Relaxed structures from a DFT study of interstitial F in As2Se3 (C2/m)

They can include metastable forms and reference structures, such as a clean host or a free molecule. Learned potentials proposed many of the starting structures, and made any amorphous part.

A periodic cell (As20FSe30, charge -1), relaxed in r2SCAN+rVV10:
51
Lattice="-0.8078 0 9.4708 6.8407 -9.333 0.0162 6.8407 9.333 0.0162" pbc="T T T"
Se 5.155 -5.588 0.181
Se 5.154 -1.88 0.178
Se 11.886 0.034 0.319
Se 5.043 1.835 0.303
Se 4.964 5.6 0.293
As 2.78 -1.879 1.291
As 9.578 0.028 1.286
As 2.738 1.84 1.271
As 9.622 3.747 1.308
As 9.523 -3.733 1.366
Se 7.279 3.663 2.578
Se 7.28 7.537 2.581
Se 7.102 -7.477 2.741
Se 7.062 -3.733 2.73
Se 7.104 0.011 2.738
Se 3.571 -3.735 3.127
Se 3.55 0.004 3.241
Se 3.432 3.76 3.237
Se 10.269 -1.893 3.258
Se 10.387 1.861 3.254
F 5.811 5.6 3.958
As 8.152 5.6 3.972
As 8.029 -5.609 4.1
As 8.026 -1.859 4.102
As 1.3 -0.001 4.058
As 8.137 1.871 4.071
As 4.713 -5.64 5.348
As 4.71 -1.828 5.345
As 4.423 5.602 5.271
As 11.599 -0.042 5.379
As 4.755 1.913 5.359
Se 2.514 -1.862 6.291
Se 9.361 -0.021 6.277
Se 2.518 1.888 6.257
Se 9.356 3.728 6.306
Se 5.649 3.833 6.643
Se 5.648 7.368 6.644
Se 5.769 -7.502 6.711
Se 5.678 -3.734 6.726
Se 8.969 -3.732 6.651
Se 5.764 0.038 6.704
As 3.405 -3.737 8.11
As 10.075 -1.939 8.123
As 3.236 3.805 8.102
As 3.414 0.004 8.189
As 10.255 1.86 8.203
Se 1.052 -0.012 9.19
Se 7.892 1.876 9.207
Se 7.823 -5.661 9.26
Se 7.822 -1.808 9.26
Se 7.853 5.598 9.274

A periodic cell (As20FSe30, charge +1), relaxed in r2SCAN+rVV10:
51
Lattice="-0.8078 0 9.4708 6.8407 -9.333 0.0162 6.8407 9.333 0.0162" pbc="T T T"
Se 5.063 -5.509 0.267
Se 5.121 5.627 0.32
Se 5.057 -1.868 0.366
Se 4.991 1.871 0.432
Se 12.159 0.105 0.492
As 2.653 1.808 1.174
As 9.653 -3.655 1.264
As 2.755 -1.871 1.323
As 9.525 3.792 1.315
As 9.71 0.105 1.437
Se 6.564 -7.876 2.089
Se 7.066 -3.553 2.592
Se 6.983 7.283 2.621
Se 7.192 0.024 2.739
Se 7.142 3.727 2.733
Se 3.453 -3.66 3.234
Se 3.184 0.072 3.199
Se 10.373 -1.844 3.253
Se 10.323 1.928 3.287
Se 3.408 3.833 3.35
As 7.926 -5.638 3.461
As 0.839 -0.039 3.778
As 8.14 -1.812 4.116
As 8.051 5.591 4.095
As 8.101 1.868 4.158
F 7.676 -5.292 5.184
As 4.88 -1.827 5.421
As 11.643 0.061 5.389
As 4.918 1.911 5.42
As 4.953 5.624 5.402
As 4.874 -5.514 5.473
Se 2.629 -1.754 6.305
Se 9.429 0.003 6.279
Se 2.692 1.884 6.353
Se 9.478 3.746 6.378
Se 9.575 -3.612 6.456
Se 5.939 3.735 6.745
Se 5.908 7.519 6.687
Se 5.807 -7.406 6.774
Se 5.901 0.037 6.752
Se 5.779 -3.602 6.877
As 10.295 -1.951 8.118
As 3.428 0.043 8.092
As 3.365 -3.618 8.18
As 10.272 2.029 8.194
As 3.444 3.689 8.199
Se 7.957 -5.513 9.08
Se 1.115 0.01 9.055
Se 8.033 -1.795 9.187
Se 7.848 5.619 9.214
Se 7.929 1.9 9.27

A periodic cell (As20FSe30, atomic moments summing to 0.7 μB), relaxed in r2SCAN+rVV10:
51
Lattice="-0.8078 0 9.4708 6.8407 -9.333 0.0162 6.8407 9.333 0.0162" pbc="T T T"
Se 5.099 -5.558 0.319
Se 5.078 -1.816 0.319
Se 11.946 0.028 0.327
Se 5.05 1.895 0.342
Se 5.066 5.636 0.328
As 9.604 -3.606 1.253
As 2.786 -1.87 1.306
As 9.655 0.071 1.322
As 2.747 1.806 1.256
As 9.607 3.774 1.312
Se 6.964 -7.886 2.544
Se 6.983 -3.237 2.538
Se 7.134 3.761 2.741
Se 7.136 0.136 2.771
Se 7.116 7.387 2.769
As 7.796 -5.556 3.172
Se 3.523 -3.681 3.233
Se 10.358 -1.825 3.239
Se 3.481 0.023 3.211
Se 10.376 1.898 3.267
Se 3.304 3.768 3.27
As 8.095 -1.736 4.083
As 1.219 -0.069 4.063
As 8.12 1.949 4.11
As 8.113 5.579 4.105
F 7.447 -5.541 4.9
As 4.873 -1.833 5.413
As 11.709 0.043 5.407
As 4.868 1.905 5.439
As 4.872 5.632 5.433
As 4.795 -5.561 5.452
Se 2.639 -1.813 6.317
Se 9.488 0.025 6.338
Se 2.638 1.893 6.334
Se 9.486 -3.693 6.354
Se 9.444 3.772 6.384
Se 5.864 7.478 6.744
Se 5.801 -7.451 6.792
Se 5.793 -3.668 6.813
Se 5.848 0.062 6.764
Se 5.828 3.762 6.809
As 10.23 -1.851 8.101
As 3.366 0.054 8.099
As 3.432 -3.68 8.186
As 10.289 1.891 8.201
As 3.389 3.763 8.199
Se 7.941 -1.792 9.13
Se 1.08 0.003 9.112
Se 7.886 -5.557 9.198
Se 7.931 1.908 9.232
Se 7.907 5.614 9.231

A periodic cell (As20FSe30, charge +1), relaxed in r2SCAN+rVV10:
51
Lattice="-0.8078 0 9.4708 6.8407 -9.333 0.0162 6.8407 9.333 0.0162" pbc="T T T"
Se 5.018 -1.714 0.246
Se 5.017 5.472 0.24
Se 5.086 -5.532 0.251
Se 11.93 -0.044 0.268
Se 4.928 1.889 0.566
As 9.427 -3.786 1.345
As 2.607 -1.781 1.314
As 9.629 -0.071 1.32
As 9.629 3.821 1.303
As 2.605 1.871 1.455
Se 7.044 -3.574 2.549
Se 7.043 7.335 2.552
Se 6.886 -7.473 2.695
Se 7.164 0.044 2.698
Se 7.156 3.732 2.695
Se 3.487 -3.646 3.182
Se 10.329 -1.924 3.21
Se 3.256 0.071 3.241
Se 10.408 1.882 3.224
Se 3.239 3.672 3.262
As 8.034 -1.862 4.028
As 8.037 5.621 4.033
As 7.823 -5.673 4.117
As 0.993 0.053 4.078
As 8.172 1.889 4.054
As 4.732 -5.37 5.164
As 11.576 -0.191 5.193
As 4.951 -1.706 5.447
As 5.506 1.878 5.433
As 4.935 5.472 5.451
F 3.752 1.86 5.817
Se 9.502 -3.831 6.283
Se 2.677 -1.736 6.271
Se 9.45 -0.046 6.264
Se 1.156 1.891 6.317
Se 9.452 3.812 6.26
Se 5.703 -7.445 6.589
Se 5.83 -3.644 6.656
Se 5.829 7.406 6.663
Se 6.021 0.021 6.926
Se 6.008 3.735 6.924
As 3.345 -3.667 8.042
As 10.182 -1.927 8.068
As 3.32 0.056 8.314
As 10.2 1.868 8.307
As 3.308 3.701 8.316
Se 0.996 -0.024 9.141
Se 7.83 -5.547 9.18
Se 7.898 -1.855 9.17
Se 7.939 1.872 9.215
Se 7.904 5.608 9.156

A periodic cell (As20FSe30, atomic moments summing to 0.7 μB), relaxed in r2SCAN+rVV10:
51
Lattice="-0.8078 0 9.4708 6.8407 -9.333 0.0162 6.8407 9.333 0.0162" pbc="T T T"
Se 5.154 -5.611 0.22
Se 5.154 -1.852 0.217
Se 5.029 1.9 0.236
Se 11.875 -0.029 0.254
Se 4.975 5.599 0.285
As 2.723 1.834 1.244
As 2.804 -1.873 1.308
As 9.567 0.036 1.26
As 9.649 3.742 1.326
As 9.543 -3.736 1.388
Se 7.263 3.687 2.598
Se 7.261 7.51 2.598
Se 7.117 -7.491 2.713
Se 7.066 -3.732 2.74
Se 7.122 0.019 2.717
Se 3.567 -3.734 3.153
Se 3.552 0.001 3.222
Se 10.395 1.865 3.241
Se 10.256 -1.895 3.321
Se 3.411 3.758 3.292
As 1.297 -0.012 4.04
F 5.668 5.598 3.965
As 8.159 5.6 3.988
As 7.996 -5.617 4.119
As 7.996 -1.856 4.125
As 8.138 1.878 4.057
As 4.74 1.885 5.344
As 4.399 5.604 5.306
As 4.757 -5.627 5.366
As 4.756 -1.838 5.363
As 11.58 -0.013 5.363
Se 2.549 -1.872 6.309
Se 9.355 0.008 6.294
Se 2.515 1.862 6.273
Se 9.389 3.741 6.326
Se 8.908 -3.732 6.561
Se 5.663 3.833 6.6
Se 5.664 7.364 6.598
Se 5.771 -7.497 6.723
Se 5.74 -3.733 6.74
Se 5.763 0.035 6.72
As 10.095 -1.912 8.138
As 3.397 -0.007 8.14
As 3.254 3.78 8.118
As 3.408 -3.735 8.16
As 10.242 1.873 8.154
Se 7.834 -5.631 9.248
Se 7.836 -1.834 9.249
Se 1.044 -0.012 9.191
Se 7.889 1.874 9.211
Se 7.904 5.598 9.248

A periodic cell (As20FSe30, atomic moments summing to 0.7 μB), relaxed in r2SCAN+rVV10:
51
Lattice="-0.8078 0 9.4708 6.8407 -9.333 0.0162 6.8407 9.333 0.0162" pbc="T T T"
Se 4.986 1.915 0.225
Se 4.933 5.611 0.238
Se 5.006 -5.607 0.289
Se 4.979 -1.823 0.317
Se 11.75 -0.03 0.343
As 9.422 -3.713 1.276
As 2.688 -1.876 1.339
As 2.61 1.866 1.261
As 9.499 3.765 1.259
As 9.455 0.041 1.388
Se 7.094 -7.485 2.633
Se 7.031 3.778 2.633
Se 7.071 -3.705 2.701
Se 7.011 0.038 2.733
Se 7.03 7.457 2.67
Se 3.419 -3.713 3.114
Se 10.244 -1.836 3.134
Se 3.424 0.002 3.123
Se 10.214 1.866 3.121
Se 3.436 3.756 3.077
As 8.099 -5.587 4.018
As 1.181 0.01 3.999
As 7.986 1.908 4.017
As 8.023 5.616 4.003
As 8.038 -1.87 4.089
F 5.406 -5.679 4.555
As 4.783 1.956 5.346
As 4.762 5.565 5.332
As 4.836 -1.742 5.382
As 11.617 -0.088 5.402
Se 9.344 -3.709 6.186
Se 9.361 0.015 6.245
Se 2.54 1.857 6.218
Se 9.573 3.753 6.191
As 5.076 -5.623 6.29
Se 2.583 -1.839 6.257
Se 5.775 0.143 6.692
Se 5.746 3.771 6.73
Se 5.722 7.376 6.697
Se 5.903 -7.922 6.939
Se 5.957 -3.278 6.885
As 10.037 -1.885 8.15
As 3.283 0.054 8.13
As 3.313 -3.629 8.169
As 10.116 1.803 8.247
As 3.281 3.741 8.157
Se 7.784 -5.601 9.141
Se 7.75 -1.862 9.144
Se 0.978 0.009 9.127
Se 7.813 1.887 9.135
Se 7.854 5.641 9.095

A periodic cell (As20FSe30, charge -1), relaxed in r2SCAN+rVV10:
51
Lattice="-0.8078 0 9.4708 6.8407 -9.333 0.0162 6.8407 9.333 0.0162" pbc="T T T"
Se 5.13 -5.571 0.178
Se 11.959 -0.019 0.204
Se 5.012 -1.868 0.299
Se 4.991 1.877 0.266
Se 5.003 5.623 0.293
As 9.515 -3.714 1.318
As 2.686 -1.867 1.303
As 9.65 0.052 1.343
As 9.656 3.701 1.334
As 2.635 1.875 1.386
Se 7.304 3.729 2.642
Se 7.298 0.031 2.666
Se 7.158 -7.464 2.782
Se 7.125 -3.704 2.789
Se 7.126 7.458 2.786
Se 10.643 1.872 2.951
Se 3.548 -3.728 3.238
Se 3.518 0.025 3.218
Se 3.519 3.721 3.219
Se 10.391 -1.859 3.254
As 8.352 1.882 4.033
As 8.142 -1.821 4.106
As 1.299 -0.019 4.139
As 8.136 5.571 4.091
As 8.14 -5.565 4.151
F 6.494 1.911 4.814
As 4.737 -5.569 5.365
As 4.735 -1.826 5.415
As 11.574 -0.017 5.372
As 4.726 5.576 5.42
As 4.505 1.875 5.507
Se 9.314 -3.726 6.267
Se 2.485 -1.863 6.256
Se 9.35 0.033 6.29
Se 9.355 3.722 6.303
Se 2.254 1.87 6.539
Se 5.723 -7.463 6.723
Se 5.752 -3.716 6.72
Se 5.748 7.466 6.719
Se 5.576 0.016 6.867
Se 5.56 3.735 6.879
As 10.233 1.873 8.133
As 3.34 -3.721 8.19
As 10.175 -1.866 8.207
As 3.235 0.028 8.195
As 3.228 3.714 8.196
Se 7.857 -1.875 9.215
Se 7.893 1.876 9.245
Se 7.866 5.621 9.213
Se 7.738 -5.575 9.336
Se 0.907 -0.014 9.313

A periodic cell (As40FSe60, atomic moments summing to 0.7 μB), relaxed in r2SCAN+rVV10:
101
Lattice="-13.6814 0 -0.0324 -6.0329 9.333 -9.487 -6.0329 -9.333 -9.487" pbc="T T T"
Se -13.893 -0.031 -18.665
As -16.213 -0.018 -17.703
Se -11.983 1.419 -16.386
Se -18.701 -0.011 -16.276
Se -11.827 -1.984 -16.198
Se -15.447 -1.878 -15.821
Se -22.276 -0.034 -15.842
Se -15.471 1.859 -15.797
As -17.684 -1.86 -14.904
As -10.834 -0.119 -14.87
As -17.711 1.868 -14.909
As -10.795 -3.789 -14.841
F -11.44 3.726 -14.1
As -14.083 -3.74 -13.61
As -20.91 -1.882 -13.608
As -14.112 0.002 -13.613
As -20.953 1.862 -13.604
As -14.158 3.735 -13.605
Se -16.314 -3.736 -12.672
Se -9.46 -1.89 -12.65
Se -16.349 -0.016 -12.674
Se -16.377 3.735 -12.669
Se -9.432 -5.598 -12.639
Se -9.491 1.866 -12.626
Se -9.493 5.603 -12.625
Se -13.09 -5.603 -12.226
Se -19.899 -3.72 -12.217
Se -13.087 -1.864 -12.243
Se -19.93 0.008 -12.249
Se -13.161 1.858 -12.212
Se -19.94 3.732 -12.245
Se -13.165 5.608 -12.206
As -15.538 -1.842 -10.859
As -8.684 -7.494 -10.772
As -15.572 -5.602 -10.817
As -8.682 -3.714 -10.771
As -8.732 0.05 -10.847
As -15.563 1.873 -10.84
As -8.718 3.73 -10.817
As -15.568 5.582 -10.84
As -8.736 7.408 -10.843
Se -17.896 -5.598 -9.855
Se -17.867 -1.828 -9.876
Se -11.035 -7.471 -9.825
Se -11.034 -3.743 -9.826
Se -11.057 0.013 -9.838
Se -17.917 1.877 -9.816
Se -11.054 3.732 -9.828
Se -17.921 5.583 -9.814
Se -11.063 7.451 -9.835
Se -14.7 -7.488 -9.179
Se -14.704 -3.707 -9.18
Se -7.857 -1.833 -9.177
Se -14.677 0.036 -9.207
Se -7.85 1.867 -9.177
Se -14.689 3.734 -9.224
Se -7.85 5.603 -9.175
Se -14.688 7.435 -9.201
Se -7.83 -5.597 -9.125
As -16.999 -7.576 -8.261
As -17.01 -3.616 -8.266
As -10.173 -5.6 -8.19
As -10.178 -1.845 -8.219
As -16.996 0.065 -8.21
As -10.179 1.878 -8.203
As -17.03 3.737 -8.228
As -10.18 5.594 -8.204
As -17.004 7.403 -8.204
Se -5.941 -3.287 -6.89
Se -12.68 -5.6 -6.788
Se -12.668 -1.856 -6.785
Se -12.65 1.868 -6.783
Se -12.65 5.6 -6.784
Se -5.783 0.116 -6.706
Se -5.793 3.733 -6.733
Se -16.233 -1.833 -6.353
Se -16.209 1.879 -6.36
Se -16.216 5.585 -6.359
Se -16.36 -5.602 -6.305
As -5.046 -5.598 -6.346
Se -9.438 -3.729 -6.316
Se -9.411 0.001 -6.342
Se -9.406 3.73 -6.34
As -11.677 -3.728 -5.419
As -4.787 -1.741 -5.377
As -11.646 0 -5.419
As -4.755 1.929 -5.353
As -11.646 3.736 -5.422
As -14.925 -3.74 -4.121
As -8.081 -1.868 -4.125
As -14.88 0.006 -4.121
As -8.051 1.865 -4.12
As -14.851 3.727 -4.092
Se -10.316 -1.848 -3.191
Se -3.429 0.022 -3.163
Se -10.283 1.871 -3.187
Se -13.905 -1.882 -2.762
Se -7.051 -0.006 -2.756
Se -13.862 1.853 -2.73
As -9.512 -0.033 -1.364
Se -11.836 -0.04 -0.383

A periodic cell (As40FSe60, charge -1), relaxed in r2SCAN+rVV10:
101
Lattice="-13.6814 0 -0.0324 -6.0329 9.333 -9.487 -6.0329 -9.333 -9.487" pbc="T T T"
Se -13.835 0.031 -18.682
As -16.134 -0.01 -17.687
Se -18.636 -0.025 -16.257
Se -11.87 -1.878 -16.207
Se -11.887 1.861 -16.217
Se -22.316 -0.01 -15.864
Se -15.406 -1.895 -15.81
Se -15.337 1.832 -15.712
As -17.66 -1.876 -14.898
As -17.598 1.825 -14.882
As -10.833 -3.732 -14.833
As -10.843 -0.012 -14.84
As -10.921 3.718 -14.845
As -20.952 -1.845 -13.677
As -21.022 1.891 -13.711
As -14.028 -3.733 -13.553
As -14.087 -0.012 -13.587
As -14.202 3.72 -13.626
Se -9.492 -5.605 -12.718
Se -9.497 -1.865 -12.723
Se -16.328 -0.036 -12.669
Se -9.568 1.866 -12.7
Se -16.428 3.712 -12.668
Se -16.279 -3.733 -12.643
Se -20.074 3.794 -12.45
Se -9.922 5.598 -12.391
Se -19.937 -3.73 -12.316
Se -19.95 0.028 -12.332
Se -13.055 -5.6 -12.186
Se -13.056 -1.872 -12.183
Se -13.143 1.869 -12.218
Se -13.258 5.599 -12.193
As -8.827 3.802 -10.917
As -15.618 5.595 -10.856
As -8.836 7.39 -10.926
As -8.623 -7.47 -10.777
As -15.54 -5.588 -10.788
As -8.619 -3.737 -10.803
As -15.543 -1.882 -10.787
As -8.639 0.001 -10.784
As -15.582 1.868 -10.814
Se -17.886 -5.585 -9.867
Se -17.887 -1.877 -9.861
Se -17.944 1.845 -9.851
Se -10.988 -7.426 -9.771
Se -11.001 -0.038 -9.767
Se -18.008 5.597 -9.826
Se -10.991 -3.735 -9.709
Se -11.085 3.667 -9.745
Se -11.082 7.542 -9.746
Se -7.694 -5.59 -9.291
Se -7.706 -1.871 -9.287
Se -14.721 -7.504 -9.156
Se -14.716 0.036 -9.155
Se -7.814 1.836 -9.199
Se -14.745 3.757 -9.205
Se -7.881 5.601 -9.243
Se -14.745 7.444 -9.207
Se -14.699 -3.736 -9.134
As -17.074 -7.512 -8.24
As -10.101 -5.624 -8.163
As -17.06 -3.734 -8.205
As -10.097 -1.84 -8.166
As -17.068 0.053 -8.237
As -10.111 1.883 -8.201
As -17.097 3.774 -8.219
As -10.154 5.602 -8.182
As -17.097 7.431 -8.225
Se -12.421 -5.691 -6.896
Se -12.425 -1.766 -6.894
Se -5.847 -3.729 -6.751
Se -12.598 1.896 -6.771
Se -12.647 5.603 -6.765
Se -5.846 0.017 -6.729
Se -5.835 3.744 -6.716
Se -16.277 1.883 -6.374
Se -16.272 5.603 -6.402
Se -16.324 -5.6 -6.289
Se -9.293 -3.731 -6.282
Se -16.325 -1.866 -6.288
Se -9.375 3.765 -6.326
Se -9.3 0.033 -6.236
F -13.976 -3.74 -5.735
As -11.56 -3.728 -5.472
As -4.886 -1.844 -5.352
As -11.554 0.043 -5.395
As -11.626 3.745 -5.408
As -4.805 1.88 -5.349
As -15.277 -3.728 -4.373
As -14.989 -0.028 -4.228
As -14.915 3.713 -4.187
As -8.17 -1.856 -4.141
As -8.053 1.874 -4.102
Se -10.396 -1.849 -3.186
Se -3.536 0.003 -3.217
Se -10.295 1.903 -3.188
Se -14.041 -1.929 -2.964
Se -13.912 1.836 -2.85
Se -7.109 -0.007 -2.73
As -9.546 -0.007 -1.329
Se -11.911 0.021 -0.369

A periodic cell (As40FSe60, charge +1), relaxed in r2SCAN+rVV10:
101
Lattice="-13.6814 0 -0.0324 -6.0329 9.333 -9.487 -6.0329 -9.333 -9.487" pbc="T T T"
Se -13.836 -0.053 -18.7
As -16.149 -0.007 -17.686
Se -11.866 -1.999 -16.4
Se -11.925 1.846 -16.305
Se -18.596 -0.011 -16.212
Se -15.347 -1.89 -15.757
Se -22.368 0.042 -15.804
Se -15.343 1.872 -15.829
As -10.884 -3.715 -14.921
As -10.951 0.01 -14.9
As -17.574 1.874 -14.896
As -10.966 3.674 -14.876
As -17.567 -1.818 -14.794
As -14.127 -0.156 -13.77
As -14.131 3.893 -13.771
As -14.057 -3.798 -13.572
As -20.888 -1.81 -13.605
As -20.316 1.862 -13.628
F -8.368 1.847 -13.118
Se -9.46 -1.814 -12.693
Se -16.29 -0.023 -12.743
Se -10.838 1.879 -12.712
Se -16.289 3.761 -12.737
Se -9.475 5.552 -12.694
Se -9.486 -5.584 -12.632
Se -16.303 -3.748 -12.63
Se -19.931 -3.698 -12.275
Se -13.057 -1.912 -12.306
Se -13.131 1.869 -12.289
Se -13.059 5.648 -12.305
Se -13.069 -5.63 -12.17
Se -19.78 -0.029 -12.163
Se -19.793 3.756 -12.166
As -8.728 -3.712 -10.853
As -8.736 7.431 -10.857
As -8.666 -7.473 -10.813
As -15.524 -1.925 -10.798
As -15.525 5.647 -10.806
As -15.552 -5.602 -10.737
As -8.795 0.019 -10.719
As -8.797 3.711 -10.715
As -15.558 1.863 -10.63
Se -11.006 -7.471 -9.769
Se -17.908 -5.573 -9.827
Se -11.049 -3.731 -9.81
Se -17.847 -1.877 -9.814
Se -17.84 1.861 -9.836
Se -17.848 5.605 -9.83
Se -11.057 7.465 -9.805
Se -11.1 -0.038 -9.736
Se -11.103 3.78 -9.732
Se -7.863 -1.719 -9.269
Se -7.863 5.458 -9.277
Se -7.801 -5.548 -9.21
Se -14.666 -3.746 -9.173
Se -14.668 7.483 -9.173
Se -14.716 -7.463 -9.084
Se -14.664 0 -9.11
Se -7.892 1.875 -9.059
Se -14.666 3.733 -9.114
As -10.119 -5.59 -8.205
As -17.085 -3.768 -8.181
As -10.254 -1.849 -8.167
As -10.266 5.589 -8.165
As -17.059 7.503 -8.2
As -17.055 -7.471 -8.147
As -16.991 -0.056 -8.133
As -16.993 3.795 -8.143
As -10.19 1.87 -8.043
Se -5.835 -3.583 -6.921
Se -12.579 -1.884 -6.757
Se -5.796 0.038 -6.753
Se -5.795 3.71 -6.751
Se -12.573 5.626 -6.755
Se -12.569 -5.582 -6.736
Se -12.667 1.87 -6.676
Se -16.354 -5.663 -6.289
Se -9.322 -3.706 -6.274
Se -16.253 -1.869 -6.331
Se -9.424 0.021 -6.302
Se -16.247 1.872 -6.275
Se -9.423 3.715 -6.298
Se -16.248 5.606 -6.339
As -4.862 -1.882 -5.436
As -4.821 1.869 -5.353
As -11.552 -3.768 -5.324
As -11.645 0.002 -5.331
As -11.647 3.74 -5.331
As -14.924 -0.011 -4.162
As -14.919 3.742 -4.158
As -14.87 -3.795 -4.121
As -8.021 -1.798 -4.087
As -8.042 1.87 -4.056
Se -10.304 1.866 -3.176
Se -10.269 -1.851 -3.144
Se -3.457 -0.008 -3.147
Se -13.909 -1.909 -2.791
Se -13.904 1.865 -2.792
Se -7.033 0.033 -2.685
As -9.52 0.01 -1.27
Se -11.869 -0.022 -0.354

A periodic cell (As20FSe30, charge -1), relaxed in r2SCAN+rVV10:
51
Lattice="-0.8078 0 9.4708 6.8407 -9.333 0.0162 6.8407 9.333 0.0162" pbc="T T T"
Se 5.007 -5.635 0.28
Se 5.001 1.931 0.274
Se 5.022 -1.853 0.35
Se 11.756 0.157 0.553
Se 4.913 5.457 0.551
As 2.67 -1.859 1.241
As 9.368 -0.021 1.243
As 9.368 -3.687 1.251
As 2.664 1.874 1.326
As 9.53 3.743 1.322
Se 7.073 -7.441 2.711
Se 7.066 3.727 2.708
Se 7.039 7.477 2.676
Se 6.973 0.059 2.842
Se 6.975 -3.757 2.862
Se 3.402 -3.713 3.158
Se 10.191 -1.847 3.178
Se 3.401 -0.002 3.164
Se 10.265 1.909 3.198
Se 3.429 3.707 3.191
As 1.148 0.006 4.013
As 7.991 5.619 4.027
As 8.093 -5.527 4.208
As 7.99 -1.851 4.155
As 8.076 1.841 4.177
As 11.505 0.054 5.188
As 4.655 5.565 5.163
As 4.837 -5.613 5.378
As 4.874 -1.847 5.435
As 4.821 1.903 5.381
Se 9.323 -3.702 6.189
Se 9.347 -0.009 6.221
Se 2.636 -1.856 6.275
Se 2.587 1.856 6.314
Se 9.441 3.769 6.323
Se 5.807 7.471 6.278
Se 5.753 -7.513 6.669
Se 5.851 -3.746 6.743
Se 5.844 0.041 6.75
Se 5.741 3.804 6.667
As 10.081 1.883 8.088
As 3.241 3.719 8.096
As 3.388 -3.741 8.186
As 3.379 0.027 8.195
As 10.921 -1.862 8.581
Se 7.79 -5.614 9.122
Se 7.99 -1.862 9.109
Se 1.07 0.051 9.117
Se 7.791 1.902 9.103
Se 7.919 5.566 9.124
F 5.857 7.467 9.109

A periodic cell (As40FSe60, charge -1), relaxed in r2SCAN+rVV10:
101
Lattice="-13.6814 0 -0.0324 -6.0329 9.333 -9.487 -6.0329 -9.333 -9.487" pbc="T T T"
Se -13.984 0.158 -18.429
As -16.379 -0.053 -17.742
Se -11.896 -1.868 -16.203
Se -18.795 0.015 -16.171
Se -11.83 1.877 -16.223
Se -15.56 -1.873 -15.834
Se -22.319 -0.021 -15.845
Se -15.502 1.872 -15.781
As -10.883 -3.728 -14.881
As -10.876 0 -14.881
As -17.721 1.882 -14.857
As -17.761 -1.866 -14.85
As -10.777 3.775 -14.793
As -14.149 -3.738 -13.635
As -20.958 -1.876 -13.593
As -14.148 -0.006 -13.636
As -20.934 1.866 -13.607
As -14.113 3.72 -13.647
Se -9.499 -5.612 -12.653
Se -16.369 -3.744 -12.685
Se -9.509 -1.868 -12.664
Se -16.37 0.009 -12.683
Se -9.509 1.88 -12.664
Se -16.324 3.767 -12.66
Se -9.508 5.64 -12.727
Se -13.117 -5.586 -12.267
Se -13.141 -1.868 -12.257
Se -13.119 1.85 -12.274
Se -19.978 3.757 -12.305
Se -13.046 5.588 -12.296
Se -19.954 -3.744 -12.215
Se -19.96 0 -12.221
As -8.808 -7.497 -10.891
As -8.813 3.746 -10.89
As -15.566 -5.614 -10.813
As -8.729 -3.741 -10.779
As -15.582 -1.874 -10.823
As -8.733 -0.01 -10.781
As -15.568 1.864 -10.828
As -15.508 5.578 -10.811
As -7.952 7.475 -10.392
Se -11.114 -7.472 -9.883
Se -17.91 1.858 -9.852
Se -11.122 3.723 -9.879
Se -17.822 5.56 -9.897
F -19.881 7.468 -9.866
Se -10.967 7.463 -9.861
Se -17.91 -5.601 -9.839
Se -11.077 -3.738 -9.813
Se -17.922 -1.873 -9.829
Se -11.082 -0.01 -9.813
Se -14.682 -7.433 -9.167
Se -7.879 -5.603 -9.191
Se -14.708 -3.721 -9.202
Se -7.841 -1.86 -9.195
Se -14.707 -0.005 -9.211
Se -7.89 1.885 -9.207
Se -14.686 3.703 -9.172
Se -14.696 7.468 -9.131
Se -7.95 5.447 -8.949
As -10.341 5.655 -8.255
As -17.038 7.472 -8.254
As -17.043 -7.482 -8.201
As -10.192 -5.622 -8.191
As -17.055 -3.746 -8.22
As -10.206 -1.865 -8.207
As -17.054 0.024 -8.227
As -10.204 1.893 -8.194
As -17.031 3.751 -8.213
Se -12.671 -5.591 -6.767
Se -12.628 -1.864 -6.844
Se -12.676 1.857 -6.773
Se -5.789 -3.74 -6.72
Se -5.796 0.013 -6.739
Se -5.811 3.725 -6.748
Se -12.769 5.583 -6.683
Se -16.244 -5.622 -6.369
Se -9.42 -3.743 -6.363
Se -9.424 0.007 -6.365
Se -16.254 1.886 -6.374
Se -16.294 5.611 -6.356
Se -16.248 -1.863 -6.35
Se -9.474 3.725 -6.294
As -11.65 -3.721 -5.429
As -4.796 -1.861 -5.361
As -11.653 -0.004 -5.434
As -11.694 3.726 -5.372
As -4.772 1.849 -5.343
As -15.01 -3.777 -4.328
As -15.002 0.03 -4.314
As -8.035 -1.869 -4.125
As -8.074 1.871 -4.149
As -14.893 3.719 -4.111
Se -13.834 -1.878 -3.216
Se -10.253 -1.865 -3.169
Se -3.46 -0.037 -3.211
Se -10.286 1.836 -3.167
Se -7.01 0.004 -2.798
Se -13.935 1.833 -2.809
As -9.467 0.016 -1.319
Se -11.788 0.042 -0.406

A periodic cell (As20FSe30, charge +1), relaxed in r2SCAN+rVV10:
51
Lattice="-0.8078 0 9.4708 6.8407 -9.333 0.0162 6.8407 9.333 0.0162" pbc="T T T"
Se 5.047 1.807 0.278
Se 5.036 -1.83 0.385
Se 11.914 -0.002 0.368
Se 4.963 -5.576 0.453
Se 5.282 5.529 0.49
As 9.464 3.819 1.212
As 2.741 -1.838 1.344
As 9.609 -0.047 1.302
As 2.661 1.837 1.322
As 9.67 -3.81 1.467
Se 6.539 4.17 2.104
Se 7.029 -0.158 2.646
Se 6.964 7.677 2.649
Se 7.129 -7.444 2.761
Se 7.175 -3.736 2.773
Se 3.164 -3.782 3.216
Se 10.355 -1.859 3.277
Se 3.443 -0.055 3.27
Se 3.463 3.7 3.295
Se 10.208 1.793 3.383
As 7.885 1.935 3.477
As 7.658 5.66 3.813
As 1.2 0.028 4.114
As 8.084 -5.587 4.187
As 8.133 -1.911 4.163
F 7.643 1.636 5.211
As 4.846 -1.883 5.433
As 11.774 0.002 5.449
As 4.77 5.581 5.398
As 4.909 -5.621 5.452
As 4.842 1.812 5.486
Se 9.39 -3.7 6.292
Se 2.597 -1.952 6.326
Se 2.611 1.883 6.378
Se 9.518 3.744 6.389
Se 9.543 -0.083 6.471
Se 5.88 7.445 6.717
Se 5.913 -7.448 6.787
Se 5.88 -3.747 6.775
Se 5.764 3.713 6.8
Se 5.755 -0.103 6.877
As 3.408 -3.749 8.112
As 10.24 -1.751 8.145
As 3.34 -0.084 8.189
As 10.249 1.933 8.246
As 3.417 3.607 8.213
Se 7.92 1.805 9.104
Se 7.936 5.619 9.093
Se 7.985 -1.914 9.212
Se 0.989 0.009 9.219
Se 7.895 -5.607 9.313
